Relaxed structures: Ag3Cu

Films of Ag3Cu with (110) faces were cut to different thicknesses. Each has the bulk's composition, and bare surfaces. Indices refer to the conventional cell of the ordered crystal (P4/mmm). On the cubic axes of the simpler crystal in which Cu and Ag aren't told apart, (110) is of the type {100}. The in-plane lattice was held at the bulk's, and all atoms relaxed.

Ag3Cu (P4/mmm), relaxed in r2SCAN (our DFT code):
{"group": "P4/mmm", "cell": {"a": 2.859, "c": 7.755}, "sites": [["Ag", "1b", 0, 0, 0.5], ["Ag", "2h", 0.5, 0.5, 0.2285], ["Cu", "1a", 0, 0, 0]]}

Ag3Cu (P4/mmm), relaxed in PBEsol (our DFT code):
{"group": "P4/mmm", "cell": {"a": 2.822, "c": 7.713}, "sites": [["Ag", "1b", 0, 0, 0.5], ["Ag", "2h", 0.5, 0.5, 0.2301], ["Cu", "1a", 0, 0, 0]]}

Ag3Cu (P4/mmm), relaxed in r2SCAN+SOC (our DFT code):
{"group": "P4/mmm", "cell": {"a": 2.857, "c": 7.755}, "sites": [["Ag", "1b", 0, 0, 0.5], ["Ag", "2h", 0.5, 0.5, 0.2286], ["Cu", "1a", 0, 0, 0]]}

Ag3Cu (P4/mmm), relaxed in WC (SIESTA):
{"group": "P4/mmm", "cell": {"a": 2.842, "c": 7.693}, "sites": [["Ag", "1b", 0, 0, 0.5], ["Ag", "2h", 0.5, 0.5, 0.2297], ["Cu", "1a", 0, 0, 0]]}

The (110) surface of Ag3Cu (P4/mmm), 4.0 Å film, relaxed in r2SCAN (our DFT code):
8
Lattice="7.7555 0 0 0 4.0428 0 0 0 14.9951" pbc="T T F"
Ag 1.823 0 6.45
Ag 5.933 0 6.45
Ag 3.878 2.021 6.501
Cu 0 2.021 6.714
Cu 0 0 8.281
Ag 3.878 0 8.494
Ag 1.823 2.021 8.545
Ag 5.933 2.021 8.545

The (110) surface of Ag3Cu (P4/mmm), 4.0 Å film, relaxed in PBEsol (our DFT code):
8
Lattice="7.713 0 0 0 3.9903 0 0 0 14.9951" pbc="T T F"
Ag 1.818 0 6.471
Ag 5.895 0 6.471
Ag 3.856 1.995 6.513
Cu 0 1.995 6.704
Cu 0 0 8.291
Ag 3.856 0 8.482
Ag 1.818 1.995 8.524
Ag 5.895 1.995 8.524

The (110) surface of Ag3Cu (P4/mmm), 4.0 Å film, relaxed in r2SCAN+SOC (our DFT code):
8
Lattice="7.7527 0 0 0 4.0412 0 0 0 14.9951" pbc="T T F"
Ag 1.822 0 6.451
Ag 5.931 0 6.451
Ag 3.876 2.021 6.502
Cu 0 2.021 6.713
Cu 0 0 8.282
Ag 3.876 0 8.493
Ag 1.822 2.021 8.544
Ag 5.931 2.021 8.544

The (110) surface of Ag3Cu (P4/mmm), 4.0 Å film, relaxed in WC (SIESTA):
8
Lattice="7.6846 0 0 0 4.0219 0 0 0 14.9951" pbc="T T F"
Ag 1.806 0 6.439
Ag 5.878 0 6.439
Ag 3.842 2.011 6.505
Cu 0 2.011 6.697
Cu 0 0 8.298
Ag 3.842 0 8.491
Ag 1.806 2.011 8.556
Ag 5.878 2.011 8.556

The (110) surface of Ag3Cu (P4/mmm), 6.0 Å film, relaxed in r2SCAN (our DFT code):
12
Lattice="7.7555 0 0 0 4.0428 0 0 0 16.9903" pbc="T T F"
Ag 3.878 2.021 6.425
Ag 1.738 0 6.472
Ag 6.018 0 6.472
Cu 0 2.021 6.763
Cu 0 0 8.495
Ag 3.878 0 8.495
Ag 1.915 2.021 8.495
Ag 5.84 2.021 8.495
Cu 0 2.021 10.227
Ag 1.738 0 10.518
Ag 6.018 0 10.518
Ag 3.878 2.021 10.565

The (110) surface of Ag3Cu (P4/mmm), 6.0 Å film, relaxed in PBEsol (our DFT code):
12
Lattice="7.713 0 0 0 3.9903 0 0 0 16.9903" pbc="T T F"
Ag 1.752 0 6.499
Ag 5.961 0 6.499
Ag 3.856 1.995 6.455
Cu 0 1.995 6.75
Cu 0 0 8.495
Ag 3.856 0 8.495
Ag 1.892 1.995 8.495
Ag 5.821 1.995 8.495
Cu 0 1.995 10.24
Ag 1.752 0 10.491
Ag 5.961 0 10.491
Ag 3.856 1.995 10.535

The (110) surface of Ag3Cu (P4/mmm), 6.0 Å film, relaxed in r2SCAN+SOC (our DFT code):
12
Lattice="7.7527 0 0 0 4.0412 0 0 0 16.9903" pbc="T T F"
Ag 3.876 2.021 6.426
Ag 1.739 0 6.474
Ag 6.014 0 6.474
Cu 0 2.021 6.761
Cu 0 0 8.495
Ag 3.876 0 8.495
Ag 1.913 2.021 8.495
Ag 5.839 2.021 8.495
Cu 0 2.021 10.229
Ag 1.739 0 10.516
Ag 6.014 0 10.516
Ag 3.876 2.021 10.564

The (110) surface of Ag3Cu (P4/mmm), 6.0 Å film, relaxed in WC (SIESTA):
12
Lattice="7.6846 0 0 0 4.0219 0 0 0 16.9903" pbc="T T F"
Ag 3.842 2.011 6.427
Ag 1.738 0 6.472
Ag 5.946 0 6.472
Cu 0 2.011 6.746
Cu 0 0 8.495
Ag 3.842 0 8.495
Ag 1.895 2.011 8.495
Ag 5.79 2.011 8.495
Cu 0 2.011 10.244
Ag 1.738 0 10.519
Ag 5.946 0 10.519
Ag 3.842 2.011 10.563

The (110) surface of Ag3Cu (P4/mmm), 8.0 Å film, relaxed in r2SCAN (our DFT code):
16
Lattice="7.7555 0 0 0 4.0428 0 0 0 18.9854" pbc="T T F"
Ag 3.878 2.021 6.415
Ag 1.724 0 6.471
Ag 6.032 0 6.471
Cu 0 2.021 6.744
Ag 3.878 0 8.415
Cu 0 0 8.514
Ag 1.862 2.021 8.498
Ag 5.894 2.021 8.498
Ag 1.862 0 10.487
Ag 5.894 0 10.487
Cu 0 2.021 10.471
Ag 3.878 2.021 10.571
Cu 0 0 12.241
Ag 1.724 2.021 12.515
Ag 6.032 2.021 12.515
Ag 3.878 0 12.57

The (110) surface of Ag3Cu (P4/mmm), 8.0 Å film, relaxed in PBEsol (our DFT code):
16
Lattice="7.713 0 0 0 3.9903 0 0 0 18.9854" pbc="T T F"
Ag 1.735 0 6.505
Ag 5.978 0 6.505
Ag 3.856 1.995 6.454
Cu 0 1.995 6.756
Ag 3.856 0 8.435
Cu 0 0 8.52
Ag 1.851 1.995 8.507
Ag 5.862 1.995 8.507
Ag 1.851 0 10.479
Ag 5.862 0 10.479
Cu 0 1.995 10.465
Ag 3.856 1.995 10.55
Cu 0 0 12.23
Ag 3.856 0 12.531
Ag 1.735 1.995 12.48
Ag 5.978 1.995 12.48

The (110) surface of Ag3Cu (P4/mmm), 8.0 Å film, relaxed in r2SCAN+SOC (our DFT code):
16
Lattice="7.7527 0 0 0 4.0412 0 0 0 18.9854" pbc="T T F"
Ag 3.876 2.021 6.416
Ag 1.724 0 6.472
Ag 6.028 0 6.472
Cu 0 2.021 6.744
Ag 3.876 0 8.415
Cu 0 0 8.514
Ag 1.861 2.021 8.499
Ag 5.892 2.021 8.499
Ag 1.861 0 10.487
Ag 5.892 0 10.487
Cu 0 2.021 10.472
Ag 3.876 2.021 10.57
Cu 0 0 12.242
Ag 1.724 2.021 12.513
Ag 6.028 2.021 12.513
Ag 3.876 0 12.569

The (110) surface of Ag3Cu (P4/mmm), 8.0 Å film, relaxed in WC (SIESTA):
16
Lattice="7.6846 0 0 0 4.0219 0 0 0 18.9854" pbc="T T F"
Ag 3.842 2.011 6.423
Ag 1.719 0 6.473
Ag 5.966 0 6.473
Cu 0 2.011 6.731
Ag 3.842 0 8.422
Cu 0 0 8.521
Ag 1.846 2.011 8.503
Ag 5.839 2.011 8.503
Ag 1.846 0 10.482
Ag 5.839 0 10.482
Cu 0 2.011 10.464
Ag 3.842 2.011 10.563
Cu 0 0 12.255
Ag 1.719 2.011 12.512
Ag 5.966 2.011 12.512
Ag 3.842 0 12.563
